Relaxed structures: GaAlPSb

In GaAlPSb, every Ga atom was replaced by B or In. Each began in the structure of GaAlPSb, and the atoms and the lattice relaxed within its symmetry.

GaAlPSb (R3m), relaxed in r2SCAN (our DFT code):
{"group": "R3m", "cell": {"a": 4.098, "c": 20.196}, "sites": [["Al", "3a", 0, 0, 0.0077], ["Ga", "3a", 0, 0, 0.4921], ["P", "3a", 0, 0, 0.3748], ["Sb", "3a", 0, 0, 0.8755]]}

GaAlPSb (R3m), relaxed in LAK (VASP):
{"group": "R3m", "cell": {"a": 4.146, "c": 20.48}, "sites": [["Al", "3a", 0, 0, 0.9924], ["Ga", "3a", 0, 0, 0.508], ["P", "3a", 0, 0, 0.6254], ["Sb", "3a", 0, 0, 0.1243]]}

GaAlPSb (R3m), relaxed in LDA (CP2K):
{"group": "R3m", "cell": {"a": 4.058, "c": 19.974}, "sites": [["Al", "3a", 0, 0, 0.9925], ["Ga", "3a", 0, 0, 0.5077], ["P", "3a", 0, 0, 0.6254], ["Sb", "3a", 0, 0, 0.1245]]}

BAlPSb (R3m), relaxed in r2SCAN (our DFT code):
{"group": "R3m", "cell": {"a": 3.785, "c": 18.907}, "sites": [["Al", "3a", 0, 0, 0.9924], ["B", "3a", 0, 0, 0.5092], ["P", "3a", 0, 0, 0.614], ["Sb", "3a", 0, 0, 0.1344]]}

BAlPSb (R3m), relaxed in LAK (VASP):
{"group": "R3m", "cell": {"a": 3.822, "c": 19.044}, "sites": [["Al", "3a", 0, 0, 0.9916], ["B", "3a", 0, 0, 0.5098], ["P", "3a", 0, 0, 0.6141], ["Sb", "3a", 0, 0, 0.1345]]}

BAlPSb (R3m), relaxed in LDA (CP2K):
{"group": "R3m", "cell": {"a": 3.743, "c": 18.683}, "sites": [["Al", "3a", 0, 0, 0.9928], ["B", "3a", 0, 0, 0.509], ["P", "3a", 0, 0, 0.6138], ["Sb", "3a", 0, 0, 0.1344]]}

InAlPSb (R3m), relaxed in LAK (VASP):
{"group": "R3m", "cell": {"a": 4.286, "c": 21.461}, "sites": [["Al", "3a", 0, 0, 0.0067], ["In", "3a", 0, 0, 0.4913], ["P", "3a", 0, 0, 0.3704], ["Sb", "3a", 0, 0, 0.8816]]}

InAlPSb (R3m), held on the lattice of GaAlPSb, relaxed in r2SCAN (our DFT code):
{"group": "R3m", "cell": {"a": 4.099, "c": 20.193}, "sites": [["Al", "3a", 0, 0, 0.0088], ["In", "3a", 0, 0, 0.4904], ["P", "3a", 0, 0, 0.3682], ["Sb", "3a", 0, 0, 0.8826]]}

InAlPSb (R3m), held on the lattice of GaAlPSb, relaxed in PBEsol (our DFT code):
{"group": "R3m", "cell": {"a": 4.087, "c": 20.132}, "sites": [["Al", "3a", 0, 0, 0.9904], ["In", "3a", 0, 0, 0.5101], ["P", "3a", 0, 0, 0.6325], ["Sb", "3a", 0, 0, 0.1171]]}

InAlPSb (R3m), held on the lattice of GaAlPSb, relaxed in LAK (VASP):
{"group": "R3m", "cell": {"a": 4.146, "c": 20.477}, "sites": [["Al", "3a", 0, 0, 0.0085], ["In", "3a", 0, 0, 0.4904], ["P", "3a", 0, 0, 0.3685], ["Sb", "3a", 0, 0, 0.8826]]}

InAlPSb (R3m), held on the lattice of GaAlPSb, relaxed in LDA (CP2K):
{"group": "R3m", "cell": {"a": 4.059, "c": 19.972}, "sites": [["Al", "3a", 0, 0, 0.0095], ["In", "3a", 0, 0, 0.4901], ["P", "3a", 0, 0, 0.3675], ["Sb", "3a", 0, 0, 0.8829]]}
